Relaxed structures from a DFT study of H on O's site in Al2O3 (R-3c)

They can include metastable forms and reference structures, such as a clean host or a free molecule. Learned potentials proposed many of the starting structures, and made any amorphous part.

A periodic cell (Al76HO113, charge -1), relaxed in r2SCAN:
190
Lattice="7.1392 9.6176 4.3319 11.8987 -1.3739 -4.3319 -4.7595 10.9915 -4.3319" pbc="T T T"
O 7.861 8.115 -7.591
O 5.498 9.728 -7.575
O 8.055 10.996 -7.559
Al 7.17 9.605 -6.725
Al 7.137 6.868 -6.262
Al 4.761 10.989 -6.262
Al 9.464 10.907 -5.991
O 11.29 10.886 -5.459
O 8.729 12.576 -5.454
O 8.789 4.225 -5.416
O 6.215 5.497 -5.417
O 10.979 5.491 -5.422
O 8.783 6.742 -5.419
O 4.023 6.755 -5.416
O 6.377 8.337 -5.42
O 1.652 8.355 -5.416
O 11.174 8.357 -5.418
O 3.833 9.618 -5.416
O 1.649 10.881 -5.42
O 6.41 10.883 -5.405
O 4.026 12.478 -5.422
O 6.202 13.75 -5.415
O 10.98 13.746 -5.419
O 8.794 15.037 -5.422
Al 7.138 4.122 -4.576
Al 11.898 4.119 -4.575
Al 0 8.247 -4.574
Al 4.739 8.236 -4.571
Al 9.467 8.295 -4.629
Al 2.376 12.367 -4.578
Al 7.117 12.384 -4.556
Al 11.914 12.375 -4.576
Al 9.524 16.5 -4.575
H 9.395 10.804 -4.383
Al 11.905 1.372 -4.085
Al 4.755 5.491 -4.093
Al 9.518 5.501 -4.094
Al -2.38 9.624 -4.084
Al 2.376 9.622 -4.092
Al 7.108 9.607 -4.104
Al 11.923 9.605 -4.101
Al 4.747 13.753 -4.094
Al 9.512 13.761 -4.111
Al 11.905 17.865 -4.088
O 8.061 0.001 -3.252
O 7.868 2.861 -3.251
O 12.621 2.873 -3.262
O 5.679 4.12 -3.251
O 10.436 4.122 -3.253
O 3.104 5.382 -3.251
O 7.863 5.383 -3.252
O 12.624 5.388 -3.254
O 0.727 6.979 -3.252
O -1.457 8.24 -3.252
O 3.29 8.24 -3.251
O 12.84 8.234 -3.253
O 8.053 8.253 -3.253
O 0.729 9.506 -3.251
O 5.467 9.498 -3.252
O 3.113 11.104 -3.254
O 12.638 11.104 -3.251
O 0.939 12.364 -3.265
O 3.105 13.634 -3.254
O 12.649 13.636 -3.25
O 10.247 15.235 -3.253
O 15.01 15.22 -3.254
O 12.818 16.483 -3.253
O 10.248 1.262 -3.249
O 5.483 6.976 -3.247
O 10.241 6.957 -3.249
O 10.338 9.399 -3.184
O -1.653 11.089 -3.23
O 7.724 11.106 -3.188
O 5.646 12.393 -3.242
O 10.477 12.435 -3.236
O -1.639 13.635 -3.248
O 7.861 13.637 -3.249
O 5.486 15.233 -3.25
O 8.06 16.494 -3.246
O 10.251 17.756 -3.249
Al 9.502 10.969 -2.631
Al 4.75 2.744 -2.408
Al 14.276 2.728 -2.422
Al 9.518 2.75 -2.409
Al -2.38 6.868 -2.406
Al 2.375 6.862 -2.407
Al 7.138 6.87 -2.409
Al 11.894 6.871 -2.413
Al 0.001 11.004 -2.417
Al 4.758 10.995 -2.406
Al 14.28 10.991 -2.405
Al 2.381 15.116 -2.409
Al 7.137 15.117 -2.407
Al 11.898 15.109 -2.411
Al 9.517 19.239 -2.408
Al 4.752 0.006 -1.929
Al 2.378 4.109 -1.928
Al 7.132 4.123 -1.929
Al 11.902 4.123 -1.928
Al -0.002 8.246 -1.926
Al 4.756 8.243 -1.928
Al 9.536 8.236 -1.932
Al 14.281 8.24 -1.927
Al 2.38 12.364 -1.929
Al 7.131 12.363 -1.906
Al 11.89 12.362 -1.923
Al 16.661 12.361 -1.925
Al -0.003 16.488 -1.93
Al 4.761 16.494 -1.929
Al 9.516 16.487 -1.93
O 4.028 1.484 -1.076
O 1.459 2.741 -1.073
O 6.214 2.75 -1.088
O -0.729 4.007 -1.086
O 4.032 4.012 -1.092
O 8.782 4.017 -1.086
O 1.651 5.603 -1.088
O 6.407 5.609 -1.085
O 11.172 5.604 -1.082
O 15.937 5.611 -1.083
O 3.836 6.869 -1.085
O 8.595 6.869 -1.087
O 13.362 6.872 -1.083
O 1.652 8.126 -1.086
O 6.407 8.131 -1.085
O 11.178 8.112 -1.066
O 15.933 8.132 -1.082
O 4.032 9.724 -1.083
O 8.782 9.724 -1.113
O 13.554 9.726 -1.083
O 1.49 10.971 -1.089
O 6.197 10.995 -1.065
O 10.985 10.986 -1.101
O 15.739 10.988 -1.081
O 4.024 12.255 -1.079
O 8.789 12.263 -1.103
O 13.55 12.255 -1.085
O 1.666 13.859 -1.085
O 6.406 13.855 -1.08
O 11.175 13.857 -1.081
O 3.845 15.118 -1.085
O 8.594 15.114 -1.083
O 1.653 16.379 -1.09
O 6.41 16.379 -1.083
O 4.033 17.975 -1.087
O 6.218 19.237 -1.086
Al 7.146 9.62 -0.25
Al 11.894 9.619 -0.251
Al 9.517 13.731 -0.251
Al 2.386 1.379 -0.157
Al 4.757 5.493 -0.243
Al 9.52 5.5 -0.244
Al 2.391 9.606 -0.24
Al 16.664 9.615 -0.239
Al 4.758 13.738 -0.24
Al 2.383 17.859 -0.246
Al 4.753 2.746 0.246
Al 2.378 6.866 0.241
Al 7.142 6.873 0.237
Al 11.9 6.874 0.24
Al 4.764 10.989 0.245
Al 9.521 10.991 0.165
Al 14.276 10.992 0.239
Al 2.389 15.114 0.237
Al 7.139 15.111 0.24
O 5.491 4.236 1.078
O 3.301 5.496 1.079
O 8.061 5.499 1.08
O 5.492 6.759 1.079
O 10.247 6.761 1.084
O 3.12 8.348 1.082
O 7.872 8.356 1.082
O 12.63 8.358 1.085
O 5.686 9.615 1.087
O 10.439 9.622 1.069
O 3.117 10.878 1.089
O 7.875 10.878 1.069
O 12.627 10.88 1.082
O 5.49 12.477 1.086
O 10.244 12.471 1.069
O 3.306 13.738 1.083
O 8.059 13.737 1.083
O 5.488 15.002 1.083
Al 4.768 8.243 1.927
Al 9.523 8.255 1.925
Al 7.148 12.357 1.926
Al 7.152 9.621 2.405
O 6.222 8.245 3.247
O 6.413 11.101 3.248
O 8.795 9.511 3.262

A periodic cell (Al76HO113, charge -3), relaxed in r2SCAN:
190
Lattice="7.1392 9.6176 4.3319 11.8987 -1.3739 -4.3319 -4.7595 10.9915 -4.3319" pbc="T T T"
O 7.925 11.033 -7.885
O 7.816 8.086 -7.656
O 5.481 9.752 -7.586
Al 7.241 9.767 -6.812
Al 7.145 6.912 -6.272
Al 4.727 11.006 -6.263
H 9.292 8.871 -6.136
Al 9.202 10.433 -5.547
O 8.788 4.209 -5.414
O 6.219 5.5 -5.425
O 10.987 5.486 -5.421
O 8.777 6.689 -5.395
O 4.04 6.771 -5.412
O 1.65 8.35 -5.414
O 6.434 8.341 -5.396
O 3.819 9.612 -5.421
O 11.133 10.803 -5.378
O 1.643 10.882 -5.413
O 3.984 12.509 -5.431
O 8.769 12.474 -5.36
O 10.974 13.711 -5.414
O 6.198 13.758 -5.409
O 8.792 14.997 -5.409
O 11.341 8.28 -5.338
O 6.226 10.99 -5.341
Al 7.137 4.127 -4.58
Al 11.91 4.137 -4.57
Al 9.559 8.224 -4.592
Al -0.005 8.261 -4.569
Al 4.806 8.273 -4.57
Al 11.863 12.318 -4.59
Al 2.363 12.37 -4.567
Al 7.106 12.357 -4.563
Al 9.526 16.471 -4.572
Al 11.86 1.43 -4.167
Al 7.275 9.634 -4.161
Al 4.766 5.508 -4.1
Al 9.515 5.489 -4.09
Al 2.386 9.616 -4.09
Al 11.919 9.582 -4.063
Al -2.389 9.652 -4.058
Al 4.745 13.746 -4.094
Al 9.491 13.72 -4.099
Al 11.911 17.873 -4.08
O -1.505 11.09 -3.454
O -1.625 13.704 -3.377
O 8.044 0.001 -3.253
O 10.211 1.296 -3.293
O 7.862 2.863 -3.255
O 12.614 2.867 -3.255
O 5.683 4.122 -3.265
O 3.111 5.398 -3.263
O 3.121 11.105 -3.257
O 14.999 15.202 -3.254
O 12.8 16.478 -3.257
O 10.44 4.127 -3.249
O 7.867 5.369 -3.239
O 12.639 5.386 -3.248
O 0.741 6.98 -3.246
O 5.492 6.968 -3.235
O 10.266 6.952 -3.238
O -1.452 8.241 -3.248
O 3.314 8.246 -3.249
O 8.067 8.193 -3.166
O 12.874 8.22 -3.221
O 0.75 9.498 -3.249
O 5.516 9.498 -3.242
O 12.644 11.106 -3.25
O 0.933 12.374 -3.242
O 5.647 12.419 -3.207
O 10.435 12.351 -3.239
O 3.102 13.636 -3.246
O 12.615 13.622 -3.25
O 7.853 13.663 -3.23
O 5.482 15.231 -3.242
O 10.244 15.216 -3.249
O 8.064 16.495 -3.239
O 10.251 17.747 -3.247
O 7.795 11.17 -3.142
O 10.451 9.468 -2.995
Al 14.271 2.605 -2.407
Al 4.753 2.749 -2.415
Al 9.515 2.753 -2.407
Al -2.389 6.878 -2.403
Al 2.401 6.873 -2.403
Al 7.142 6.859 -2.389
Al 11.909 6.862 -2.392
Al 9.504 10.946 -2.435
Al -0.056 11.006 -2.409
Al 4.782 10.989 -2.425
Al 14.278 10.987 -2.409
Al 2.367 15.112 -2.406
Al 7.138 15.126 -2.401
Al 11.901 15.112 -2.409
Al 9.512 19.233 -2.401
Al 4.741 0.01 -1.915
Al 2.391 4.124 -1.934
Al 7.138 4.12 -1.93
Al 11.917 4.106 -1.924
Al 0.036 8.234 -1.924
Al 9.532 8.234 -1.917
Al 14.287 8.233 -1.923
Al 4.779 8.252 -1.934
Al 2.377 12.358 -1.927
Al 7.135 12.388 -1.903
Al 11.889 12.361 -1.929
Al 16.652 12.366 -1.937
Al -0.029 16.466 -1.932
Al 4.754 16.488 -1.924
Al 9.529 16.492 -1.923
O 1.447 2.785 -1.158
O 4.04 1.519 -1.134
O 6.222 2.758 -1.087
O -0.739 4.045 -1.104
O 4.06 4.049 -1.137
O 8.785 4.023 -1.082
O 1.662 5.61 -1.086
O 6.418 5.604 -1.079
O 11.184 5.588 -1.076
O 15.932 5.599 -1.08
O 3.858 6.868 -1.083
O 8.61 6.855 -1.055
O 13.374 6.855 -1.075
O 1.692 8.111 -1.083
O 6.407 8.123 -1.06
O 15.923 8.127 -1.078
O 4.036 9.729 -1.087
O 8.79 9.729 -1.066
O 13.547 9.725 -1.086
O 1.496 11.003 -1.069
O 6.204 11.002 -1.06
O 15.722 10.992 -1.094
O 4.024 12.258 -1.081
O 8.792 12.271 -1.067
O 13.547 12.257 -1.087
O 1.635 13.846 -1.083
O 6.405 13.871 -1.071
O 11.17 13.862 -1.09
O 3.828 15.108 -1.087
O 8.601 15.128 -1.083
O 1.636 16.37 -1.086
O 6.41 16.378 -1.079
O 4.029 17.953 -1.094
O 6.232 19.196 -1.135
O 11.186 8.082 -1.03
O 10.988 11.025 -1.035
Al 2.38 17.859 -0.253
Al 4.762 5.49 -0.238
Al 9.529 5.494 -0.233
Al 2.39 9.613 -0.244
Al 7.141 9.617 -0.239
Al 11.892 9.614 -0.242
Al 16.66 9.62 -0.248
Al 4.75 13.743 -0.245
Al 9.519 13.748 -0.245
Al 2.373 1.406 -0.126
Al 4.748 2.744 0.218
Al 7.145 6.868 0.247
Al 4.766 10.994 0.234
Al 9.527 11.002 0.232
Al 14.274 10.995 0.236
Al 2.358 15.107 0.24
Al 7.134 15.128 0.24
Al 2.399 6.854 0.251
Al 11.903 6.869 0.253
O 5.494 4.233 1.072
O 3.299 5.48 1.093
O 8.055 5.488 1.089
O 5.492 6.749 1.087
O 10.246 6.746 1.087
O 3.133 8.343 1.084
O 7.868 8.35 1.082
O 12.639 8.357 1.084
O 5.68 9.609 1.07
O 10.445 9.615 1.073
O 3.127 10.877 1.09
O 7.87 10.882 1.063
O 12.639 10.881 1.077
O 5.486 12.501 1.062
O 10.25 12.499 1.066
O 3.294 13.738 1.078
O 8.055 13.764 1.06
O 5.478 15.015 1.078
Al 4.774 8.238 1.928
Al 9.518 8.246 1.943
Al 7.153 12.371 1.896
Al 7.15 9.637 2.414
O 6.334 11.134 3.14
O 6.207 8.248 3.233
O 8.799 9.494 3.215

A periodic cell (Al76HO113, charge -2, atomic moments summing to 0.5 μB), relaxed in r2SCAN:
190
Lattice="7.1392 9.6176 4.3319 11.8987 -1.3739 -4.3319 -4.7595 10.9915 -4.3319" pbc="T T T"
O 7.965 11.013 -7.747
O 7.828 8.11 -7.621
O 5.461 9.74 -7.589
Al 7.145 9.707 -6.777
Al 7.147 6.894 -6.268
Al 4.713 11.012 -6.265
H 9.368 8.868 -6.059
Al 9.223 10.518 -5.641
O 8.788 4.208 -5.414
O 6.218 5.499 -5.424
O 10.987 5.479 -5.42
O 8.778 6.691 -5.393
O 4.037 6.768 -5.416
O 1.647 8.349 -5.414
O 6.426 8.36 -5.425
O 3.819 9.614 -5.421
O 11.119 10.804 -5.377
O 1.641 10.88 -5.413
O 6.267 10.964 -5.385
O 3.991 12.503 -5.425
O 8.77 12.451 -5.38
O 10.97 13.711 -5.415
O 6.199 13.752 -5.411
O 8.789 14.986 -5.409
O 11.338 8.278 -5.33
Al 7.135 4.123 -4.579
Al 11.908 4.121 -4.57
Al 9.571 8.205 -4.587
Al -0.006 8.254 -4.568
Al 4.792 8.268 -4.575
Al 11.866 12.324 -4.588
Al 2.362 12.369 -4.567
Al 7.107 12.364 -4.564
Al 9.519 16.468 -4.573
Al 11.873 1.394 -4.132
Al 4.764 5.504 -4.099
Al 9.517 5.479 -4.091
Al -2.387 9.643 -4.065
Al 2.381 9.616 -4.09
Al 11.929 9.583 -4.072
Al 7.235 9.655 -4.148
Al 4.744 13.746 -4.093
Al 9.496 13.722 -4.101
Al 11.897 17.861 -4.089
O -1.552 11.094 -3.393
O -1.623 13.696 -3.362
O 8.039 0 -3.252
O 10.211 1.282 -3.28
O 7.861 2.861 -3.255
O 5.683 4.122 -3.263
O 3.111 5.392 -3.261
O 5.498 6.978 -3.251
O 3.314 8.245 -3.251
O 5.515 9.506 -3.254
O 3.117 11.104 -3.256
O 15.001 15.21 -3.252
O 12.805 16.479 -3.256
O 12.615 2.857 -3.25
O 10.441 4.12 -3.249
O 7.868 5.373 -3.243
O 12.637 5.379 -3.248
O 0.74 6.977 -3.246
O 10.262 6.951 -3.24
O -1.453 8.241 -3.243
O 8.081 8.216 -3.226
O 12.862 8.225 -3.219
O 0.743 9.499 -3.248
O 12.634 11.098 -3.249
O 7.814 11.157 -3.154
O 0.927 12.37 -3.241
O 5.655 12.401 -3.225
O 10.432 12.351 -3.242
O 3.101 13.635 -3.245
O 12.615 13.62 -3.25
O 7.855 13.651 -3.238
O 5.482 15.229 -3.244
O 10.243 15.215 -3.25
O 8.059 16.49 -3.243
O 10.244 17.744 -3.249
O 10.349 9.474 -3.126
Al 14.277 2.624 -2.415
Al 4.754 2.748 -2.409
Al 9.513 2.753 -2.408
Al -2.384 6.871 -2.402
Al 2.4 6.867 -2.404
Al 7.148 6.869 -2.407
Al 11.909 6.856 -2.398
Al -0.047 10.999 -2.408
Al 4.774 10.989 -2.42
Al 9.507 10.971 -2.403
Al 14.277 10.986 -2.409
Al 2.368 15.114 -2.406
Al 7.136 15.121 -2.403
Al 11.898 15.111 -2.41
Al 9.507 19.229 -2.403
Al 4.741 0.008 -1.915
Al 2.386 4.114 -1.923
Al 7.136 4.123 -1.93
Al 11.913 4.105 -1.926
Al 0.035 8.228 -1.921
Al 4.776 8.249 -1.937
Al 9.528 8.237 -1.925
Al 14.282 8.233 -1.924
Al 2.377 12.361 -1.927
Al 7.134 12.382 -1.905
Al 11.892 12.362 -1.931
Al 16.654 12.361 -1.933
Al -0.025 16.468 -1.933
Al 4.753 16.489 -1.924
Al 9.523 16.488 -1.924
O 4.037 1.508 -1.119
O 1.446 2.763 -1.124
O 6.221 2.755 -1.087
O -0.737 4.025 -1.094
O 4.056 4.041 -1.131
O 8.785 4.021 -1.083
O 1.661 5.603 -1.083
O 6.417 5.609 -1.085
O 11.179 5.593 -1.078
O 15.927 5.598 -1.082
O 3.858 6.866 -1.087
O 8.606 6.864 -1.073
O 13.366 6.855 -1.077
O 1.69 8.11 -1.083
O 6.415 8.13 -1.079
O 11.179 8.106 -1.06
O 15.921 8.125 -1.082
O 4.037 9.727 -1.089
O 8.791 9.726 -1.073
O 13.546 9.725 -1.085
O 1.489 11.003 -1.071
O 6.206 11 -1.065
O 10.98 11.004 -1.063
O 15.723 10.989 -1.092
O 4.027 12.257 -1.082
O 8.792 12.265 -1.065
O 13.545 12.254 -1.088
O 1.633 13.844 -1.083
O 6.405 13.864 -1.074
O 11.169 13.856 -1.089
O 3.827 15.11 -1.086
O 8.598 15.12 -1.082
O 1.637 16.371 -1.085
O 6.408 16.376 -1.079
O 4.027 17.96 -1.087
O 6.225 19.206 -1.118
Al 4.764 5.49 -0.243
Al 9.524 5.496 -0.237
Al 2.391 9.61 -0.245
Al 7.139 9.618 -0.238
Al 11.894 9.614 -0.237
Al 16.651 9.617 -0.249
Al 4.751 13.741 -0.242
Al 9.52 13.746 -0.238
Al 2.377 17.862 -0.246
Al 2.377 1.399 -0.122
Al 4.749 2.746 0.223
Al 2.396 6.852 0.248
Al 7.142 6.869 0.24
Al 11.899 6.868 0.247
Al 4.764 10.993 0.236
Al 9.522 10.997 0.245
Al 14.27 10.994 0.236
Al 2.36 15.108 0.239
Al 7.136 15.12 0.242
O 5.495 4.235 1.072
O 3.301 5.481 1.091
O 8.056 5.493 1.085
O 5.492 6.753 1.083
O 10.244 6.753 1.083
O 3.126 8.343 1.082
O 7.867 8.351 1.082
O 12.63 8.354 1.081
O 5.68 9.611 1.075
O 10.441 9.615 1.076
O 3.121 10.876 1.086
O 7.866 10.88 1.071
O 12.631 10.881 1.075
O 5.486 12.489 1.073
O 10.249 12.489 1.071
O 3.293 13.737 1.078
O 8.057 13.753 1.073
O 5.481 15.007 1.079
Al 4.769 8.237 1.925
Al 9.516 8.248 1.943
Al 7.148 12.368 1.915
Al 7.148 9.628 2.415
O 6.207 8.244 3.239
O 8.793 9.5 3.233
O 6.361 11.117 3.189

A periodic cell (Al76HO113, atomic moments summing to 0.5 μB), relaxed in r2SCAN:
190
Lattice="7.1392 9.6176 4.3319 11.8987 -1.3739 -4.3319 -4.7595 10.9915 -4.3319" pbc="T T T"
O 8.037 11.056 -7.729
O 7.892 8.156 -7.56
O 5.499 9.741 -7.593
Al 7.174 9.706 -6.805
Al 7.157 6.888 -6.251
Al 4.774 10.984 -6.261
Al 9.489 11.032 -6.332
O 8.789 4.223 -5.415
O 6.226 5.502 -5.415
O 10.978 5.496 -5.415
O 8.794 6.734 -5.392
O 4.045 6.768 -5.419
O 11.149 8.349 -5.403
O 1.658 8.356 -5.414
O 6.462 8.376 -5.402
O 3.85 9.616 -5.417
O 1.657 10.88 -5.416
O 6.448 10.862 -5.42
O 11.142 10.875 -5.421
O 4.041 12.465 -5.415
O 8.79 12.514 -5.437
O 6.225 13.73 -5.417
O 10.982 13.743 -5.42
O 8.794 15.017 -5.419
H 8.626 9.367 -5.092
Al 7.137 4.118 -4.573
Al 11.907 4.136 -4.578
Al 0.004 8.247 -4.573
Al 4.776 8.249 -4.573
Al 7.157 12.35 -4.585
Al 2.385 12.362 -4.573
Al 11.893 12.361 -4.581
Al 9.526 16.492 -4.573
Al 9.543 8.152 -4.467
Al 11.882 1.42 -4.146
Al 4.764 5.497 -4.096
Al 9.514 5.462 -4.085
Al -2.371 9.628 -4.095
Al 2.381 9.616 -4.09
Al 11.888 9.612 -4.092
Al 4.77 13.728 -4.093
Al 9.524 13.743 -4.1
Al 11.907 17.867 -4.091
Al 7.16 9.544 -4.044
O 8.067 -0.002 -3.254
O 10.251 1.267 -3.259
O 12.631 2.879 -3.268
O 5.682 4.12 -3.253
O 3.111 5.392 -3.259
O 12.632 5.391 -3.25
O 0.73 6.986 -3.253
O -1.646 11.116 -3.28
O 3.112 11.098 -3.25
O 7.897 11.068 -3.28
O 12.622 11.102 -3.255
O 0.921 12.367 -3.251
O 5.695 12.352 -3.255
O 10.442 12.363 -3.255
O -1.656 13.647 -3.273
O 3.115 13.622 -3.251
O 7.875 13.618 -3.253
O 12.631 13.63 -3.251
O 10.258 15.228 -3.253
O 7.87 2.851 -3.248
O 10.444 4.112 -3.249
O 7.868 5.366 -3.236
O 10.252 6.94 -3.218
O 5.493 6.976 -3.245
O -1.457 8.247 -3.248
O 3.307 8.246 -3.249
O 12.819 8.241 -3.247
O 0.726 9.511 -3.246
O 5.496 9.496 -3.24
O 10.261 9.479 -3.211
O 5.493 15.216 -3.247
O 15.012 15.232 -3.247
O 8.069 16.488 -3.249
O 12.833 16.501 -3.244
O 10.256 17.754 -3.249
O 8.053 8.19 -3.14
Al 4.759 2.748 -2.416
Al 9.523 2.741 -2.405
Al 14.28 2.766 -2.418
Al 7.128 6.834 -2.368
Al -2.377 6.87 -2.405
Al 2.381 6.876 -2.411
Al 11.909 6.864 -2.393
Al -0.017 11 -2.407
Al 4.764 10.988 -2.41
Al 9.532 10.98 -2.407
Al 14.274 10.992 -2.412
Al 2.38 15.105 -2.404
Al 7.147 15.11 -2.411
Al 11.911 15.119 -2.409
Al 9.526 19.238 -2.406
Al 4.764 -0.001 -1.927
Al 2.386 4.137 -1.947
Al 7.143 4.107 -1.924
Al 11.901 4.119 -1.928
Al -0.003 8.249 -1.927
Al 4.762 8.24 -1.92
Al 9.509 8.229 -1.87
Al 14.281 8.245 -1.928
Al 2.377 12.36 -1.928
Al 7.144 12.362 -1.935
Al 11.9 12.369 -1.931
Al 16.653 12.365 -1.937
Al 0.006 16.488 -1.923
Al 4.761 16.485 -1.917
Al 9.527 16.491 -1.928
O 4.03 1.492 -1.099
O 6.219 2.741 -1.085
O 1.459 2.775 -1.139
O -0.73 4.03 -1.102
O 4.034 4.015 -1.093
O 8.794 3.999 -1.08
O 1.655 5.617 -1.093
O 6.412 5.592 -1.074
O 11.176 5.599 -1.073
O 15.938 5.61 -1.081
O 3.839 6.87 -1.084
O 13.362 6.873 -1.079
O 1.65 8.138 -1.086
O 6.4 8.117 -1.057
O 11.172 8.122 -1.068
O 15.932 8.133 -1.086
O 4.03 9.73 -1.086
O 8.792 9.728 -1.068
O 13.55 9.728 -1.087
O 1.448 10.992 -1.084
O 6.225 10.986 -1.092
O 10.982 10.992 -1.085
O 15.733 10.993 -1.091
O 4.033 12.253 -1.09
O 8.792 12.251 -1.097
O 13.548 12.253 -1.087
O 1.649 13.846 -1.086
O 6.413 13.85 -1.093
O 11.174 13.856 -1.09
O 3.837 15.111 -1.082
O 8.602 15.117 -1.093
O 1.654 16.377 -1.078
O 6.414 16.377 -1.084
O 4.033 17.975 -1.077
O 6.223 19.234 -1.087
O 8.599 6.846 -1.043
Al 2.366 1.397 -0.29
Al 16.661 9.624 -0.253
Al 9.521 13.741 -0.256
Al 4.758 5.495 -0.239
Al 9.525 5.479 -0.227
Al 2.377 9.621 -0.242
Al 7.137 9.611 -0.238
Al 11.903 9.617 -0.241
Al 4.762 13.74 -0.249
Al 2.385 17.864 -0.236
Al 4.761 2.748 0.233
Al 2.382 6.877 0.236
Al 11.903 6.867 0.25
Al 4.759 10.992 0.235
Al 9.521 10.992 0.236
Al 14.282 10.989 0.237
Al 2.381 15.115 0.241
Al 7.139 15.121 0.231
Al 7.143 6.861 0.262
O 5.49 4.231 1.082
O 3.306 5.505 1.078
O 8.065 5.486 1.098
O 5.491 6.754 1.092
O 10.252 6.752 1.092
O 3.112 8.358 1.082
O 7.87 8.353 1.085
O 12.634 8.355 1.084
O 5.681 9.618 1.078
O 10.445 9.618 1.079
O 3.107 10.882 1.077
O 7.868 10.883 1.071
O 12.633 10.879 1.08
O 5.487 12.484 1.066
O 10.252 12.482 1.065
O 3.3 13.739 1.078
O 8.063 13.751 1.057
O 5.488 15.006 1.076
Al 4.763 8.245 1.925
Al 9.521 8.244 1.925
Al 7.143 12.376 1.894
Al 7.139 9.627 2.4
O 8.794 9.507 3.228
O 6.392 11.122 3.206
O 6.226 8.251 3.254
